Relaxed structures from a DFT study of H on N's site in Si3N4 (P63/m)

They can include metastable forms and reference structures, such as a clean host or a free molecule. Learned potentials proposed many of the starting structures, and made any amorphous part.

A periodic cell (HN47Si36, charge -4), relaxed in r2SCAN:
84
Lattice="3.8028 -6.5866 5.8122 -7.6055 0 5.8122 -3.8028 -6.5866 -5.8122" pbc="T T T"
N -2.794 -8.745 -2.168
N -6.208 -6.377 -2.185
N -2.425 -4.658 -2.124
N -8.96 -6.826 -0.768
N -1.107 -10.913 -0.748
Si -3.581 -9.268 -0.718
N -5.176 -8.547 -0.728
N -1.382 -6.811 -0.7
Si -6.27 -5.387 -0.741
Si -1.592 -5.09 -0.74
N -4.82 -4.411 -0.727
N -1.352 -1.942 -0.728
H 0.472 -12.33 0.726
Si 0.213 -10.703 0.734
N -7.593 -8.775 0.718
N 0.029 -8.77 0.747
N -2.803 -8.731 0.73
Si -6.017 -8.081 0.728
Si -1.336 -7.79 0.732
Si -8.977 -7.667 0.73
N -6.204 -6.358 0.721
N -2.412 -4.63 0.747
Si -4.002 -3.934 0.708
N -3.779 -2.209 0.714
Si -2.199 -1.492 0.72
Si -9.346 -5.032 1.893
N -3.832 -10.979 2.143
Si -2.406 -11.971 2.179
Si -5.413 -11.679 2.193
N -1.099 -10.917 2.211
Si -3.584 -9.274 2.178
N -5.168 -8.533 2.178
N -8.965 -6.826 2.229
N -1.399 -6.798 2.183
Si -6.285 -5.397 2.177
Si 1.404 -5.409 2.19
Si -1.578 -5.082 2.182
N -7.615 -4.351 2.222
N -4.817 -4.422 2.171
N 0.004 -4.378 2.196
Si -7.393 -2.678 2.18
Si 0.23 -2.656 2.182
N -1.364 -1.957 2.175
N -6.248 -11.278 3.583
Si -0.17 -10.537 3.583
N 0.023 -8.786 3.649
N -2.789 -8.728 3.624
Si -6.007 -8.095 3.641
Si 1.599 -8.095 3.625
Si -1.358 -7.762 3.622
Si -8.956 -7.75 3.646
N -6.19 -6.363 3.632
N 1.391 -6.371 3.635
N -2.433 -4.642 3.631
Si -4.01 -3.919 3.618
N -6.57 -2.175 3.63
N -3.781 -2.215 3.595
Si -2.208 -1.501 3.63
Si -5.164 -1.152 3.629
Si -7.771 -10.527 3.703
N -7.573 -8.793 3.651
N -3.813 -10.935 5.033
Si -3.593 -9.262 5.077
N -5.132 -8.468 5.087
N -1.4 -6.806 5.077
Si -6.223 -5.42 5.088
Si 1.401 -5.386 5.088
Si -1.602 -5.084 5.088
N -7.6 -4.382 5.118
N -4.817 -4.396 5.079
N -0.033 -4.391 5.087
Si -7.377 -2.665 5.086
Si -5.541 -11.618 5.372
N -2.769 -8.755 6.534
Si -6.025 -8.105 6.543
Si -1.363 -7.759 6.528
N -6.175 -6.351 6.545
N 1.388 -6.368 6.536
N -2.449 -4.651 6.521
N -6.57 -2.172 6.541
Si -4.01 -3.895 6.552
N -5.13 -8.471 7.997
N -1.378 -6.818 7.965
N -4.822 -4.378 7.998

A periodic cell (HN47Si36, charge -3, atomic moments summing to 0.4 μB), relaxed in r2SCAN:
84
Lattice="3.8028 -6.5866 5.8122 -7.6055 0 5.8122 -3.8028 -6.5866 -5.8122" pbc="T T T"
N -2.786 -8.741 -2.175
N -6.22 -6.371 -2.18
N -2.427 -4.648 -2.083
N -1.053 -10.95 -0.748
Si -3.575 -9.258 -0.721
N -5.171 -8.54 -0.727
N -9 -6.781 -0.743
N -1.363 -6.819 -0.698
Si -6.274 -5.393 -0.735
Si -1.581 -5.099 -0.703
N -4.837 -4.403 -0.719
N -1.355 -1.946 -0.724
H 0.332 -12.42 0.728
Si 0.233 -10.85 0.734
N -7.601 -8.762 0.715
N 0.064 -8.834 0.739
N -2.784 -8.742 0.726
Si -6.015 -8.078 0.726
Si -1.298 -7.83 0.729
Si -8.99 -7.678 0.731
N -6.215 -6.356 0.726
Si -4.01 -3.927 0.717
N -3.782 -2.204 0.724
Si -2.2 -1.492 0.723
N -2.424 -4.638 0.756
N -3.808 -10.971 2.149
Si -9.342 -4.991 2.065
Si -2.391 -11.977 2.175
Si -5.392 -11.659 2.163
N -1.047 -10.96 2.207
Si -3.577 -9.262 2.171
N -5.163 -8.528 2.173
N -8.995 -6.783 2.204
N -1.375 -6.813 2.175
Si -6.281 -5.399 2.18
Si 1.398 -5.416 2.184
Si -1.58 -5.095 2.184
N -7.629 -4.35 2.213
N -4.832 -4.406 2.177
N 0 -4.383 2.192
Si -7.388 -2.665 2.183
Si 0.223 -2.661 2.183
N -1.367 -1.953 2.179
N -6.238 -11.226 3.547
Si -0.187 -10.527 3.608
N -7.584 -8.776 3.621
N -2.779 -8.738 3.624
Si -6.008 -8.092 3.634
Si 1.6 -8.094 3.629
Si -1.354 -7.759 3.625
Si -8.964 -7.73 3.633
N -6.194 -6.361 3.631
N 1.395 -6.372 3.631
N -2.434 -4.639 3.625
Si -4.013 -3.909 3.621
N -6.569 -2.17 3.638
N -3.791 -2.197 3.617
Si -2.209 -1.496 3.633
Si -5.173 -1.13 3.641
Si -7.793 -10.506 3.67
N 0.024 -8.788 3.656
N -3.829 -10.935 5.054
Si -3.589 -9.25 5.078
N -5.139 -8.484 5.081
N -1.399 -6.799 5.078
Si -6.219 -5.422 5.09
Si 1.415 -5.391 5.085
Si -1.589 -5.074 5.077
N -7.598 -4.385 5.119
N -4.816 -4.395 5.079
N -0.013 -4.385 5.076
Si -7.382 -2.667 5.09
Si -5.539 -11.571 5.208
N -2.768 -8.754 6.536
Si -6.021 -8.11 6.541
Si -1.362 -7.75 6.533
N -6.176 -6.362 6.541
N 1.385 -6.367 6.535
N -2.435 -4.625 6.51
Si -4.01 -3.89 6.543
N -6.571 -2.176 6.543
N -5.135 -8.489 7.997
N -1.389 -6.802 7.972
N -4.825 -4.381 7.984

A periodic cell (HN47Si36, charge -1, atomic moments summing to 0.5 μB), relaxed in r2SCAN:
84
Lattice="3.8028 -6.5866 5.8122 -7.6055 0 5.8122 -3.8028 -6.5866 -5.8122" pbc="T T T"
N -2.79 -8.761 -2.178
N -6.206 -6.362 -2.197
N -2.414 -4.692 -2.1
N -1.042 -10.977 -0.764
N -4.848 -4.407 -0.758
Si -3.591 -9.262 -0.725
N -5.174 -8.54 -0.734
N -9.044 -6.79 -0.722
N -1.381 -6.815 -0.71
Si -6.284 -5.406 -0.74
Si -1.573 -5.099 -0.694
N -1.366 -1.964 -0.741
Si 0.011 -10.541 0.626
N -7.601 -8.775 0.713
N -2.782 -8.76 0.725
N 0.035 -8.77 0.694
Si -6.015 -8.09 0.718
Si -1.357 -7.774 0.726
Si -8.989 -7.728 0.728
N -6.215 -6.365 0.718
N -2.432 -4.636 0.741
Si -4.017 -3.924 0.696
N -3.794 -2.207 0.705
Si -2.209 -1.519 0.71
Si -2.371 -12.012 2.142
N -0.898 -11.09 2.097
Si -5.371 -11.66 2.178
N -3.769 -10.977 2.166
Si -3.587 -9.261 2.173
N -5.17 -8.545 2.17
N -9.02 -6.803 2.195
N -1.397 -6.81 2.179
Si -6.232 -5.414 2.172
Si 1.382 -5.418 2.171
Si -1.593 -5.085 2.185
Si -9.196 -5.046 2.174
N -7.592 -4.358 2.211
N -4.818 -4.405 2.164
N -0.009 -4.389 2.184
Si -7.38 -2.65 2.179
Si 0.207 -2.672 2.18
N -1.375 -1.956 2.171
N -6.241 -11.224 3.582
Si -7.807 -10.509 3.61
Si -0.162 -10.548 3.591
N -7.597 -8.784 3.612
N -2.773 -8.777 3.627
N 0.022 -8.81 3.604
Si -6.015 -8.099 3.625
Si 1.6 -8.096 3.617
Si -8.984 -7.751 3.642
Si -1.361 -7.768 3.626
N -6.194 -6.371 3.622
N 1.391 -6.375 3.62
N -2.432 -4.627 3.629
Si -4.007 -3.9 3.615
N -6.572 -2.173 3.635
N -3.797 -2.184 3.623
Si -2.209 -1.497 3.625
Si -5.182 -1.135 3.639
N -3.875 -10.959 5.108
Si -3.6 -9.265 5.082
N -5.162 -8.516 5.079
N -1.398 -6.804 5.073
Si -6.215 -5.417 5.074
Si 1.385 -5.414 5.07
Si -1.592 -5.078 5.08
N -7.597 -4.388 5.104
N -4.811 -4.401 5.068
N -0.011 -4.389 5.08
Si -7.388 -2.673 5.084
Si -5.559 -11.622 5.198
N -2.772 -8.762 6.529
Si -6.001 -8.068 6.53
Si -1.369 -7.747 6.53
N -6.189 -6.353 6.527
N 1.402 -6.387 6.51
N -2.419 -4.621 6.529
Si -4.002 -3.906 6.526
N -6.588 -2.177 6.543
H -6.278 -10.421 7.491
N -5.13 -8.474 7.982
N -1.392 -6.8 7.979
N -4.831 -4.396 7.965

A periodic cell (HN47Si36, charge +1, atomic moments summing to 0.6 μB), relaxed in r2SCAN:
84
Lattice="3.8028 -6.5866 5.8122 -7.6055 0 5.8122 -3.8028 -6.5866 -5.8122" pbc="T T T"
N -2.759 -8.773 -2.177
N -6.174 -6.403 -2.162
N -2.443 -4.593 -2.101
Si -3.571 -9.309 -0.757
N -1.059 -10.982 -0.723
N -5.115 -8.545 -0.699
N -9.01 -6.793 -0.735
N -1.444 -6.757 -0.726
Si -6.207 -5.439 -0.717
Si -1.59 -5.022 -0.687
N -4.821 -4.407 -0.719
N -1.37 -1.984 -0.727
Si -0.947 -10.101 0.733
N -2.565 -8.969 0.734
N -7.586 -8.772 0.738
N -0.011 -8.709 0.729
Si -5.995 -8.103 0.734
Si -8.973 -7.725 0.728
Si -1.339 -7.604 0.738
N -6.187 -6.383 0.735
Si -4.016 -3.915 0.736
N -3.797 -2.204 0.724
Si -2.202 -1.545 0.731
N -2.42 -4.591 0.762
Si -2.443 -12.075 2.197
N -3.809 -11.01 2.173
N -1.068 -10.985 2.186
Si -3.581 -9.312 2.219
N -5.123 -8.542 2.171
N -9.027 -6.775 2.182
N -1.451 -6.756 2.206
Si -6.22 -5.433 2.188
Si 1.396 -5.431 2.18
Si -1.589 -5.021 2.207
N -7.597 -4.39 2.197
N -4.82 -4.41 2.19
N 0.016 -4.39 2.193
Si -7.383 -2.68 2.185
Si 0.235 -2.674 2.172
N -1.356 -1.982 2.187
Si -9.21 -5.034 2.26
N -6.241 -11.205 3.569
Si -7.811 -10.489 3.638
Si -0.215 -10.492 3.636
N -7.596 -8.769 3.646
N -2.775 -8.773 3.641
N -0.01 -8.777 3.609
Si -5.994 -8.105 3.634
Si 1.595 -8.132 3.629
Si -8.982 -7.723 3.63
Si -1.385 -7.737 3.644
N -6.189 -6.386 3.641
N 1.424 -6.404 3.619
Si -4.015 -3.909 3.642
N -6.576 -2.174 3.632
N -3.781 -2.196 3.649
Si -2.182 -1.537 3.646
Si -5.17 -1.163 3.629
N -2.422 -4.591 3.651
Si -5.367 -11.657 4.987
N -3.781 -10.982 5.062
Si -3.579 -9.271 5.098
N -5.179 -8.59 5.09
N -1.41 -6.796 5.09
Si 1.367 -5.487 5.073
Si -6.216 -5.429 5.089
Si -1.603 -5.076 5.087
N -7.594 -4.387 5.103
N -4.822 -4.405 5.093
N 0.002 -4.422 5.087
Si -7.38 -2.67 5.086
H -6.038 -11.27 6.342
N -2.779 -8.767 6.544
Si -5.991 -8.11 6.539
Si -1.373 -7.755 6.538
N -6.196 -6.388 6.54
N 1.408 -6.406 6.541
N -2.431 -4.615 6.524
Si -4.014 -3.903 6.542
N -6.569 -2.169 6.536
N -5.182 -8.591 7.985
N -1.396 -6.805 7.984
Si -1.606 -5.09 7.957
N -4.821 -4.4 7.996

A periodic cell (HN47Si36, charge +2), relaxed in r2SCAN:
84
Lattice="3.8028 -6.5866 5.8122 -7.6055 0 5.8122 -3.8028 -6.5866 -5.8122" pbc="T T T"
N -2.782 -8.781 -2.177
N -6.213 -6.402 -2.171
N -2.421 -4.619 -2.186
N -1.032 -11.065 -0.744
Si -3.612 -9.285 -0.747
N -5.176 -8.565 -0.722
N -9.009 -6.807 -0.73
N -1.422 -6.782 -0.735
Si -6.212 -5.448 -0.723
Si -1.582 -5.03 -0.729
N -4.817 -4.416 -0.738
N -1.393 -1.986 -0.742
Si -0.249 -11.068 0.723
N -7.605 -8.792 0.747
N -2.772 -8.791 0.727
H 0.112 -8.557 0.72
Si -6.018 -8.114 0.727
Si -8.982 -7.754 0.724
Si -1.594 -7.592 0.727
N -6.189 -6.392 0.725
N -2.431 -4.626 0.725
Si -4.021 -3.918 0.723
N -3.807 -2.204 0.699
Si -2.214 -1.543 0.721
Si -2.492 -12.064 2.197
Si -5.416 -11.672 2.168
N -1.031 -11.069 2.19
N -3.822 -10.988 2.174
Si -3.613 -9.283 2.196
N -5.183 -8.566 2.183
N -9.008 -6.811 2.189
N -1.422 -6.778 2.186
Si -6.211 -5.444 2.173
Si 1.379 -5.418 2.183
Si -9.154 -5.093 2.21
Si -1.589 -5.024 2.187
N -7.594 -4.398 2.172
N -4.823 -4.414 2.174
N 0.004 -4.385 2.179
Si -7.384 -2.686 2.176
Si 0.21 -2.668 2.171
N -1.38 -1.981 2.176
N -0.016 -8.801 3.534
N -6.228 -11.216 3.634
Si -7.802 -10.509 3.629
Si -0.202 -10.515 3.631
N -2.792 -8.775 3.631
Si -6.018 -8.104 3.632
Si 1.578 -8.122 3.62
Si -8.993 -7.764 3.633
Si -1.392 -7.758 3.632
N -6.203 -6.386 3.632
N 1.381 -6.4 3.613
N -2.438 -4.625 3.632
Si -4.021 -3.917 3.628
N -6.598 -2.166 3.624
N -3.805 -2.207 3.629
Si -2.216 -1.539 3.633
Si -5.181 -1.167 3.625
N -7.608 -8.795 3.726
Si -5.353 -11.681 5.051
N -3.79 -10.985 5.087
Si -3.584 -9.275 5.09
N -5.189 -8.576 5.086
N -1.395 -6.806 5.075
Si 1.311 -5.474 5.064
Si -6.224 -5.416 5.069
Si -1.618 -5.083 5.085
N -7.602 -4.382 5.081
N -4.827 -4.407 5.082
N -0.022 -4.405 5.088
Si -7.397 -2.663 5.079
N -6.21 -11.255 6.537
N -2.792 -8.759 6.536
Si -5.91 -8.034 6.533
Si -1.383 -7.75 6.534
N -6.192 -6.362 6.532
N 1.425 -6.39 6.534
N -2.446 -4.637 6.535
Si -4.021 -3.918 6.536
N -6.595 -2.163 6.533
N -5.193 -8.58 7.979
N -1.394 -6.801 7.985
N -4.822 -4.409 8.001

A periodic cell (HN47Si36, charge +2), relaxed in r2SCAN:
84
Lattice="3.8028 -6.5866 5.8122 -7.6055 0 5.8122 -3.8028 -6.5866 -5.8122" pbc="T T T"
N -2.776 -8.765 -2.156
N -6.191 -6.383 -2.155
N -2.416 -4.61 -2.16
N -1.023 -11.024 -0.718
Si -3.599 -9.265 -0.718
N -5.17 -8.553 -0.704
N -9.009 -6.785 -0.702
N -1.396 -6.779 -0.707
Si -6.201 -5.438 -0.704
Si -1.583 -5.039 -0.7
N -4.814 -4.393 -0.715
N -1.378 -1.964 -0.716
Si -0.236 -10.878 0.749
N -2.772 -8.775 0.748
H -0.104 -8.647 0.745
Si -6.007 -8.103 0.745
Si -8.978 -7.739 0.748
Si -1.493 -7.656 0.746
N -6.177 -6.38 0.746
N -2.426 -4.613 0.748
Si -4.008 -3.903 0.745
N -3.797 -2.189 0.723
Si -2.206 -1.523 0.746
N -7.598 -8.775 0.77
Si -2.47 -12.04 2.213
Si -5.403 -11.654 2.194
N -3.812 -10.974 2.201
N -1.024 -11.025 2.212
Si -3.6 -9.266 2.21
N -5.176 -8.551 2.205
N -9.005 -6.792 2.206
N -1.393 -6.78 2.199
Si -6.2 -5.432 2.19
Si 1.38 -5.389 2.222
Si -9.16 -5.075 2.228
Si -1.587 -5.037 2.202
N -7.588 -4.393 2.197
N -4.819 -4.392 2.195
N 0.003 -4.372 2.198
Si -7.344 -2.694 2.208
Si 0.213 -2.654 2.196
N -1.373 -1.966 2.198
Si -7.797 -10.492 3.649
N -2.771 -8.763 3.647
N 0.007 -8.78 3.557
Si -6.013 -8.087 3.647
N 1.404 -6.375 3.644
N -2.43 -4.619 3.649
Si -4.008 -3.902 3.649
N -6.221 -11.192 3.657
Si -0.193 -10.495 3.657
N -7.598 -8.777 3.744
Si 1.591 -8.095 3.655
Si -8.99 -7.743 3.656
Si -1.375 -7.738 3.65
N -6.189 -6.371 3.652
N -6.578 -2.163 3.654
N -3.796 -2.189 3.655
Si -2.205 -1.522 3.654
Si -5.17 -1.147 3.653
Si -5.358 -11.659 5.08
N -3.782 -10.98 5.111
Si -3.545 -9.283 5.1
N -5.151 -8.548 5.099
N -1.39 -6.791 5.098
Si -6.223 -5.388 5.076
Si 1.333 -5.448 5.101
Si -1.605 -5.067 5.104
N -7.604 -4.371 5.106
N -4.818 -4.396 5.104
N -0.011 -4.389 5.108
Si -7.39 -2.652 5.107
N -6.205 -11.198 6.562
N -2.782 -8.746 6.558
Si -5.702 -7.937 6.557
Si -1.367 -7.731 6.557
N 1.42 -6.376 6.559
N -6.185 -6.342 6.556
N -2.435 -4.622 6.558
Si -4.009 -3.901 6.556
N -6.585 -2.158 6.558
N -5.151 -8.548 8.016
N -1.395 -6.786 8.01
N -4.813 -4.395 8.019

A periodic cell (HN47Si36, charge -1, atomic moments summing to 0.5 μB), relaxed in r2SCAN:
84
Lattice="3.8028 -6.5866 5.8122 -7.6055 0 5.8122 -3.8028 -6.5866 -5.8122" pbc="T T T"
N -2.847 -8.76 -2.192
Si -1.434 -7.746 -2.164
N -6.242 -6.374 -2.208
N -2.45 -4.629 -2.195
N -1.076 -11.02 -0.76
N -5.274 -8.574 -0.77
Si -6.257 -5.427 -0.757
N -4.851 -4.408 -0.762
N -1.407 -1.955 -0.761
Si -3.689 -9.264 -0.749
N -9.048 -6.799 -0.747
N -1.454 -6.821 -0.718
Si -1.619 -5.104 -0.74
Si -0.314 -10.296 0.696
N -7.647 -8.765 0.718
N -3.015 -8.686 0.704
Si -6.059 -8.099 0.707
Si -1.432 -7.911 0.715
Si -9.034 -7.738 0.715
N -6.211 -6.375 0.701
N -2.454 -4.612 0.701
Si -4.035 -3.916 0.684
N -3.829 -2.198 0.67
Si -2.245 -1.509 0.69
H 0.282 -8.044 0.9
Si -2.461 -12.006 2.147
N -1.487 -6.816 2.149
Si -9.245 -5.077 2.144
Si -1.625 -5.104 2.145
N -4.851 -4.399 2.14
N -0.038 -4.394 2.149
N -1.414 -1.96 2.145
N -3.862 -10.984 2.156
N -1.065 -11.017 2.164
Si -3.686 -9.262 2.161
N -5.277 -8.573 2.187
N -9.039 -6.81 2.179
Si -6.248 -5.429 2.155
Si 1.389 -5.376 2.16
N -7.635 -4.403 2.16
Si -7.389 -2.697 2.168
Si 0.165 -2.675 2.159
N -0.015 -8.79 3.517
N -6.268 -11.209 3.619
Si -0.236 -10.519 3.581
N -2.816 -8.792 3.596
Si -6.054 -8.081 3.648
Si 1.573 -8.089 3.586
Si -1.421 -7.759 3.577
N -6.201 -6.356 3.62
N 1.369 -6.368 3.59
N -2.466 -4.622 3.596
Si -4.031 -3.885 3.583
N -6.593 -2.203 3.626
N -3.836 -2.176 3.562
Si -2.259 -1.503 3.59
Si -5.22 -1.154 3.611
Si -7.844 -10.489 3.656
N -7.638 -8.768 3.735
N -1.456 -6.815 5.047
N -4.841 -4.324 5.033
Si -5.448 -11.656 5.092
N -3.841 -10.985 5.067
Si -3.606 -9.277 5.058
N -5.15 -8.502 5.063
Si -6.209 -5.373 5.057
Si 1.337 -5.426 5.057
Si -1.643 -5.086 5.052
N -7.636 -4.395 5.069
N -0.061 -4.4 5.055
Si -7.434 -2.677 5.065
N -6.29 -11.242 6.525
N -2.792 -8.794 6.515
Si -5.878 -7.972 6.542
Si -1.411 -7.751 6.506
N 1.339 -6.382 6.509
N -5.974 -6.235 6.51
N -2.483 -4.638 6.511
Si -4.047 -3.891 6.518
N -6.633 -2.171 6.52
N -5.112 -8.497 7.997
N -1.466 -6.802 7.963
Si -1.643 -5.077 7.972
N -4.847 -4.321 7.999

A periodic cell (HN47Si36, charge -1, atomic moments summing to 0.5 μB), relaxed in r2SCAN:
84
Lattice="3.8028 -6.5866 5.8122 -7.6055 0 5.8122 -3.8028 -6.5866 -5.8122" pbc="T T T"
N -2.781 -8.73 -2.179
N -6.228 -6.368 -2.178
N -2.4 -4.583 -2.204
N -0.998 -11.107 -0.757
N -8.949 -6.811 -0.76
N -4.796 -4.401 -0.753
N -1.385 -1.927 -0.76
Si -3.58 -9.222 -0.709
N -5.18 -8.531 -0.737
N -1.415 -6.729 -0.742
Si -6.212 -5.403 -0.739
Si -1.572 -5.028 -0.738
Si -0.175 -10.74 0.715
H 0.219 -9.36 0.703
N -7.581 -8.756 0.733
N -2.798 -8.704 0.723
Si -5.998 -8.071 0.726
Si -8.962 -7.722 0.723
Si -1.182 -7.735 0.722
N -6.176 -6.346 0.718
N -2.399 -4.547 0.713
Si -3.997 -3.891 0.699
N -3.805 -2.176 0.678
Si -2.217 -1.499 0.701
Si -2.455 -12.021 2.174
Si -5.389 -11.633 2.168
N -0.999 -11.109 2.187
N -3.805 -10.95 2.17
Si -3.588 -9.22 2.154
N -5.192 -8.531 2.189
N -8.94 -6.812 2.204
N -1.432 -6.73 2.184
Si -6.204 -5.396 2.17
Si 1.418 -5.356 2.168
Si -9.152 -5.096 2.184
Si -1.572 -5.028 2.165
N -7.589 -4.361 2.165
N -4.797 -4.386 2.157
N 0.017 -4.337 2.167
Si 0.22 -2.625 2.173
N -1.367 -1.922 2.159
N -0.016 -8.776 3.521
N -6.207 -11.201 3.635
Si -0.196 -10.502 3.591
N -2.787 -8.745 3.622
Si 1.58 -8.08 3.577
Si -1.396 -7.713 3.59
N 1.372 -6.359 3.591
N -6.17 -6.33 3.631
N -2.408 -4.568 3.621
Si -3.986 -3.874 3.603
N -3.785 -2.172 3.575
N -6.589 -2.135 3.606
Si -2.204 -1.494 3.621
Si -5.168 -1.147 3.598
Si -7.786 -10.485 3.665
Si -6 -8.062 3.66
Si -8.974 -7.726 3.674
N -7.589 -8.768 3.762
Si -5.35 -11.685 5.07
N -3.789 -10.95 5.081
Si -3.61 -9.221 5.079
N -5.169 -8.498 5.093
N -1.407 -6.771 5.061
Si 1.35 -5.436 5.056
Si -6.183 -5.348 5.073
Si -1.586 -5.043 5.068
N 0 -4.363 5.075
N -7.589 -4.334 5.068
N -4.798 -4.314 5.054
Si -7.397 -2.62 5.063
N -6.2 -11.426 6.532
N -2.775 -8.743 6.524
Si -6.139 -7.981 6.524
Si -1.383 -7.72 6.51
N 1.365 -6.37 6.522
N -6.009 -6.219 6.524
N -2.424 -4.604 6.528
Si -3.996 -3.878 6.534
N -6.589 -2.114 6.523
Si -3.616 -9.219 7.964
N -5.184 -8.51 7.96
N -1.397 -6.771 7.966
N -4.795 -4.322 8.013

A periodic cell (HN47Si36, charge -4), relaxed in r2SCAN:
84
Lattice="3.8028 -6.5866 5.8122 -7.6055 0 5.8122 -3.8028 -6.5866 -5.8122" pbc="T T T"
N -2.802 -8.764 -2.188
N -6.219 -6.393 -2.2
N -2.407 -4.638 -2.192
N -1.011 -11.048 -0.769
N -5.223 -8.583 -0.771
N -8.983 -6.835 -0.76
Si -6.219 -5.436 -0.75
Si -3.606 -9.249 -0.709
N -1.388 -6.826 -0.737
Si -1.57 -5.137 -0.742
N -4.794 -4.455 -0.74
N -1.354 -1.951 -0.741
Si -0.162 -10.13 0.683
N -7.599 -8.791 0.691
N -2.932 -8.659 0.704
Si -6.006 -8.119 0.711
Si -1.034 -7.986 0.745
Si -8.981 -7.754 0.718
N -6.186 -6.391 0.709
N -2.399 -4.62 0.71
Si -3.987 -3.935 0.698
N -3.794 -2.212 0.747
Si -2.21 -1.515 0.698
H 0.271 -9.103 1.806
Si -3.6 -9.244 2.13
Si -9.209 -5.112 2.144
Si -2.392 -12 2.15
Si -5.386 -11.662 2.175
N -1.001 -11.051 2.176
N -3.806 -10.987 2.162
N -5.214 -8.58 2.174
N -8.98 -6.841 2.184
N -1.431 -6.807 2.206
Si -6.221 -5.438 2.168
Si -1.57 -5.125 2.162
N -7.601 -4.411 2.165
N -4.8 -4.435 2.152
N 0.012 -4.4 2.163
Si -7.43 -2.681 2.151
Si 0.215 -2.692 2.173
N -1.367 -1.964 2.154
N -6.217 -11.237 3.628
Si -0.196 -10.514 3.582
N -7.592 -8.789 3.596
N -2.768 -8.807 3.603
Si -6.003 -8.108 3.649
Si 1.588 -8.107 3.587
Si -1.383 -7.766 3.609
N -6.17 -6.371 3.616
N 1.394 -6.384 3.599
N -2.412 -4.607 3.618
Si -3.992 -3.915 3.599
N -6.576 -2.205 3.614
N -3.801 -2.204 3.572
Si -2.222 -1.519 3.598
Si -5.186 -1.18 3.606
Si -7.8 -10.503 3.663
Si -8.976 -7.766 3.659
N 0.002 -8.793 3.804
N -5.12 -8.512 5.036
N -4.803 -4.365 5.042
Si -5.401 -11.687 5.108
N -3.797 -10.996 5.069
Si -3.613 -9.26 5.056
N -1.445 -6.806 5.086
Si -6.183 -5.436 5.096
Si 1.406 -5.423 5.054
Si -1.585 -5.081 5.07
N -7.593 -4.401 5.067
N -0.006 -4.4 5.065
Si -7.398 -2.692 5.065
N -6.243 -11.386 6.531
N -2.762 -8.812 6.521
Si -6.341 -8.279 6.513
Si -1.387 -7.769 6.52
N 1.373 -6.39 6.514
N -6.003 -6.307 6.512
N -2.428 -4.631 6.528
Si -4.011 -3.92 6.527
N -6.586 -2.184 6.525
Si -6.178 -5.441 7.943
N -5.154 -8.541 7.988
N -1.427 -6.81 7.972
N -4.801 -4.372 7.995
